Relaxed structures: BaO4

In BaO4, every Ba atom was replaced by Ca or Sr. Each began in the structure of BaO4, and the atoms and the lattice relaxed within its symmetry.

BaO4 (C2/c), relaxed in PBEsol (Quantum ESPRESSO):
{"group": "C2/c", "cell": {"a": 4.951, "b": 8.401, "c": 6.67, "beta": 92.56}, "sites": [["Ba", "4e", 0, 0.1559, 0.75], ["O", "8f", 0.054, 0.1642, 0.1586], ["O", "8f", 0.0954, 0.4655, 0.5553]]}

CaO4 (C2/c), relaxed in PBEsol (Quantum ESPRESSO):
{"group": "C2/c", "cell": {"a": 4.718, "b": 7.584, "c": 6.038, "beta": 93.73}, "sites": [["Ca", "4e", 0, 0.14, 0.75], ["O", "8f", 0.0921, 0.1701, 0.1687], ["O", "8f", 0.1142, 0.4611, 0.5426]]}

CaO4 (C2/c), held on the lattice of BaO4, relaxed in r2SCAN (VASP):
{"group": "C2/c", "cell": {"a": 4.934, "b": 8.425, "c": 6.746, "beta": 92.61}, "sites": [["Ca", "4e", 0, 0.1145, 0.75], ["O", "8f", 0.1077, 0.1672, 0.1888], ["O", "8f", 0.121, 0.4727, 0.5276]]}

CaO4 (C2/c), held on the lattice of BaO4, relaxed in PBEsol (Quantum ESPRESSO):
{"group": "C2/c", "cell": {"a": 4.952, "b": 8.4, "c": 6.671, "beta": 92.57}, "sites": [["Ca", "4e", 0, 0.1098, 0.75], ["O", "8f", 0.1048, 0.1643, 0.1868], ["O", "8f", 0.1178, 0.4702, 0.5289]]}
